Relaxed structures: RuCo

A uniaxial stress strained RuCo along [001]. Positive strain is tensile. Indices refer to the conventional cell of the ordered crystal (Cm). On the cubic axes of the simpler crystal in which Co and Ru aren't told apart, [001] is of the type <110>. The atoms and the rest of the lattice relaxed, so that the only stress is the imposed one.

RuCo (Cm), -1.5% uniaxial strain along [001], spin-polarized, relaxed in PBEsol (VASP):
{"group": "Cm", "cell": {"a": 11.048, "b": 2.579, "c": 5.043, "beta": 103.12}, "sites": [["Co", "2a", 0.0035, 0, 0.9945], ["Co", "2a", 0.1653, 0.5, 0.834], ["Co", "2a", 0.4996, 0.5, 0.5049], ["Ru", "2a", 0.1615, 0.5, 0.3304], ["Ru", "2a", 0.3331, 0, 0.6708], ["Ru", "2a", 0.337, 0, 0.1654]]}

RuCo (Cm), -3% uniaxial strain along [001], spin-polarized, relaxed in PBEsol (VASP):
{"group": "Cm", "cell": {"a": 11.114, "b": 2.58, "c": 4.966, "beta": 102.82}, "sites": [["Co", "2a", 0.0036, 0, 0.9954], ["Co", "2a", 0.1652, 0.5, 0.8338], ["Co", "2a", 0.4996, 0.5, 0.5043], ["Ru", "2a", 0.1614, 0.5, 0.3302], ["Ru", "2a", 0.3331, 0, 0.6705], ["Ru", "2a", 0.3371, 0, 0.1658]]}

RuCo (Cm), -4.5% uniaxial strain along [001], spin-polarized, relaxed in PBEsol (VASP):
{"group": "Cm", "cell": {"a": 11.184, "b": 2.581, "c": 4.89, "beta": 102.51}, "sites": [["Co", "2a", 0.0039, 0, 0.9962], ["Co", "2a", 0.1648, 0.5, 0.8335], ["Co", "2a", 0.4995, 0.5, 0.5035], ["Ru", "2a", 0.1612, 0.5, 0.3303], ["Ru", "2a", 0.3332, 0, 0.6704], ["Ru", "2a", 0.3374, 0, 0.1661]]}
